Crystal record: ScPS (P4/nmm)

This crystal was modelled from ScAsS (P4/nmm) by replacing As by P.

Method
r2SCAN: meta-GGA DFT (our DFT code), gave the structure
PBEsol: plane-wave DFT (our DFT code), relaxed for itself
RPA@r2SCAN: random-phase approximation (VASP), at the r2SCAN geometry
PET-OMat-S: machine-learned potential, relaxed for itself

Computing times, on virtual CPUs of a shared AMD EPYC server
Method | k-points | One run
r2SCAN (our DFT code) | 7×7×3 | 20 s on 1 CPU
PBEsol (our DFT code) | 7×7×3 | 12 s on 1 CPU
LAK (VASP) | 7×7×3 | not given
r2SCAN0 (VASP) | 4×4×2 | not given
HSE06 (our DFT code) | 7×7×3 | 36 s on 2 CPUs
RPA@r2SCAN (VASP) | n/a | not given
PET-OMat-S | n/a | under 1 s on 1 CPU
One run is the wall time to compute the 6-atom cell from scratch, at fixed geometry with those k-points, plus any analysis of its bands, orbitals and charges, which differs between methods. Semilocal runs correct the energies, forces and stresses of r2SCAN0 (VASP) for a coarse k-mesh, and a single run's time leaves them out. The RPA's time for a cell covers about twenty starts of its program, on the primitive cell and several k-meshes, which count as one run.

A machine-learned potential finds that this structure, once disturbed, distorts and gains at least 7 meV per atom. The formation energy's elemental references include orthorhombic P and the S8 molecule. The RPA's numerical error is about 5 meV per atom in a crystal with a clear gap and 15 in one without, or at times three times that, so it doesn't resolve smaller differences.

Properties
Property | r2SCAN | PBEsol | RPA@r2SCAN | PET-OMat-S
Formation energy (eV/atom) | −1.580 | −1.516 | −1.579 | −1.394
Volume per atom (Å³) | 16.60 | 15.98 | n/a | 16.70
Highest TO phonon at Γ (cm⁻¹) | 323 | 328 | n/a | 304

It has no band gap in r2SCAN. It has none in HSE06 either.

Stability
At 0 K, r2SCAN finds it unstable, with imaginary vibration at the zone centre (down to 326i cm⁻¹).

Structure
The crystal is tetragonal (P4/nmm). Its primitive cell in extended XYZ format, in Å:
6
Lattice="3.5106 0 0 0 3.5106 0 0 0 8.083" pbc="T T T"
S 1.755 0 5.054
S 0 1.755 3.029
Sc 1.755 0 2.25
Sc 0 1.755 5.834
P 0 0 0
P 1.755 1.755 0